Computed properties of K2BrI (P4/mmm)

K2BrI was built from Cs2BrI (P4/mmm; itself made from TlBr by substitution) by replacing Cs by K.

Structure relaxed by PBE in the program VASP. Also run on that structure: the hybrid HSE06@PBE (GPAW). Relaxed separately: the machine-learned potential PET-MAD-S 1.6.

Spin-orbit coupling is left out of the properties listed below, though the crystal holds I. The formation energy's elemental references include the Br2 molecule and the I2 molecule.

The crystal is tetragonal (P4/mmm). Its primitive cell in POSCAR format:
K2BrI
1.0
-4.2001 0 0
0 -4.2001 0
0 0 8.3968
Br I K
1 1 2
Direct
0.5 0.5 0
0.5 0.5 0.5
0 0 0.7617
0 0 0.2383

At 0 K, PBE finds no imaginary vibration at the zone centre.

Property | Method and value
Band gap (eV) | PBE gives 3.12, HSE06@PBE gives 3.99
Formation energy (eV/atom) | PBE gives −1.630, PET-MAD-S 1.6 gives −1.908
Volume per atom (Å³) | PBE gives 37.03, PET-MAD-S 1.6 gives 35.74
Mean static permittivity | PBE gives 12.2
Bulk modulus (GPa) | PBE gives 14, PET-MAD-S 1.6 gives 20
Harmonic-mean electron mass (m_e) | PBE gives 0.326
Mean electronic permittivity | PBE gives 3.03
Shear modulus (GPa) | PBE gives 5, PET-MAD-S 1.6 gives 13
Highest TO phonon at Γ (cm⁻¹) | PBE gives 132, PET-MAD-S 1.6 gives 140

In PBE the gap is indirect; the valence edge is mainly I p.

Computing times, on virtual CPUs of a shared server
Method | k-points | One run
PBE (VASP) | 7×7×3 | not given
HSE06@PBE (GPAW) | 4×4×2 | 53 s on 2 CPUs
PET-MAD-S 1.6 | n/a | under 1 s on 1 CPU
One run is the wall time to compute the 4-atom cell from scratch, at fixed geometry with those k-points, plus any analysis of its bands, orbitals and charges, which differs between methods.